Relaxed structures: Ca6InO8

One point defect at a time was put into Ca6InO8: O vacancy (6-fold site); Ca vacancy; H interstitial. The perfect cell has 30 atoms. Its lattice was held, and the atoms relaxed.

A neutral O vacancy (6-fold site) in Ca6InO8 (Fm-3m), 30-atom cell, relaxed in r2SCAN:
{"group": "P-4m2", "cell": {"a": 6.744, "c": 9.538}, "sites": [["Ca", "2e", 0, 0, 0.2684], ["Ca", "2f", 0.5, 0.5, 0.2553], ["Ca", "4h", 0.2643, 0.2643, 0], ["Ca", "4i", 0.2519, 0.2519, 0.5], ["In", "2g", 0, 0.5, 0.2485], ["O", "1b", 0.5, 0.5, 0], ["O", "1c", 0.5, 0.5, 0.5], ["O", "1d", 0, 0, 0.5], ["O", "2g", 0, 0.5, 0.0159], ["O", "2g", 0, 0.5, 0.4771], ["O", "8l", 0.2273, 0.2653, 0.2431]]}

A neutral O vacancy (6-fold site) in Ca6InO8 (Fm-3m), 30-atom cell, relaxed in PBEsol:
{"group": "P-4m2", "cell": {"a": 6.709, "c": 9.488}, "sites": [["Ca", "2e", 0, 0, 0.2682], ["Ca", "2f", 0.5, 0.5, 0.2554], ["Ca", "4h", 0.264, 0.264, 0], ["Ca", "4i", 0.2519, 0.2519, 0.5], ["In", "2g", 0, 0.5, 0.2486], ["O", "1b", 0.5, 0.5, 0], ["O", "1c", 0.5, 0.5, 0.5], ["O", "1d", 0, 0, 0.5], ["O", "2g", 0, 0.5, 0.0147], ["O", "2g", 0, 0.5, 0.4786], ["O", "8l", 0.2287, 0.2639, 0.2432]]}

A neutral Ca vacancy in Ca6InO8 (Fm-3m), 30-atom cell, relaxed in r2SCAN:
{"group": "C2/m", "cell": {"a": 9.538, "b": 9.538, "c": 9.538, "beta": 90.0}, "sites": [["Ca", "2b", 0, 0.5, 0], ["Ca", "2c", 0, 0, 0.5], ["Ca", "2d", 0, 0.5, 0.5], ["Ca", "4e", 0.25, 0.25, 0], ["Ca", "4f", 0.25, 0.25, 0.5], ["Ca", "8j", 0.0023, 0.2404, 0.7568], ["In", "4i", 0.2495, 0.5, 0.7499], ["O", "4g", 0, 0.2657, 0], ["O", "4h", 0, 0.2502, 0.5], ["O", "4i", 0.0232, 0.5, 0.7481], ["O", "4i", 0.028, 0, 0.2651], ["O", "4i", 0.2372, 0.5, 0.9726], ["O", "4i", 0.249, 0.5, 0.5214], ["O", "8j", 0.2491, 0.2282, 0.2499]]}

A neutral Ca vacancy in Ca6InO8 (Fm-3m), 30-atom cell, relaxed in PBEsol:
{"group": "C2/m", "cell": {"a": 9.488, "b": 9.488, "c": 9.488, "beta": 90.0}, "sites": [["Ca", "2b", 0, 0.5, 0], ["Ca", "2c", 0, 0, 0.5], ["Ca", "2d", 0, 0.5, 0.5], ["Ca", "4e", 0.25, 0.25, 0], ["Ca", "4f", 0.25, 0.25, 0.5], ["Ca", "8j", 0.0023, 0.2406, 0.7568], ["In", "4i", 0.2494, 0.5, 0.7497], ["O", "4g", 0, 0.2656, 0], ["O", "4h", 0, 0.2501, 0.5], ["O", "4i", 0.0215, 0.5, 0.7479], ["O", "4i", 0.0264, 0, 0.2655], ["O", "4i", 0.2368, 0.5, 0.9739], ["O", "4i", 0.2489, 0.5, 0.5198], ["O", "8j", 0.2491, 0.2293, 0.2498]]}

A neutral H interstitial in Ca6InO8 (Fm-3m), 30-atom cell, relaxed in r2SCAN:
{"group": "P4mm", "cell": {"a": 6.744, "c": 9.538}, "sites": [["Ca", "2c", 0, 0.5, 0.0011], ["Ca", "2c", 0, 0.5, 0.5005], ["Ca", "4d", 0.2499, 0.2499, 0.7485], ["Ca", "4d", 0.2557, 0.2557, 0.2504], ["H", "1a", 0, 0, 0.3804], ["In", "1a", 0, 0, 0.985], ["In", "1b", 0.5, 0.5, 0.5019], ["O", "1a", 0, 0, 0.2785], ["O", "1a", 0, 0, 0.7624], ["O", "1b", 0.5, 0.5, 0.2713], ["O", "1b", 0.5, 0.5, 0.7299], ["O", "2c", 0, 0.5, 0.2503], ["O", "2c", 0, 0.5, 0.7518], ["O", "4d", 0.2232, 0.2232, 0.0056], ["O", "4d", 0.2709, 0.2709, 0.4995]]}

A neutral H interstitial in Ca6InO8 (Fm-3m), 30-atom cell, relaxed in PBEsol:
{"group": "P4mm", "cell": {"a": 6.709, "c": 9.488}, "sites": [["Ca", "2c", 0, 0.5, 0.001], ["Ca", "2c", 0, 0.5, 0.5002], ["Ca", "4d", 0.25, 0.25, 0.7484], ["Ca", "4d", 0.2554, 0.2554, 0.2503], ["H", "1a", 0, 0, 0.384], ["In", "1a", 0, 0, 0.9846], ["In", "1b", 0.5, 0.5, 0.5017], ["O", "1a", 0, 0, 0.2802], ["O", "1a", 0, 0, 0.7606], ["O", "1b", 0.5, 0.5, 0.2698], ["O", "1b", 0.5, 0.5, 0.731], ["O", "2c", 0, 0.5, 0.2501], ["O", "2c", 0, 0.5, 0.7517], ["O", "4d", 0.2245, 0.2245, 0.0055], ["O", "4d", 0.2696, 0.2696, 0.4996]]}
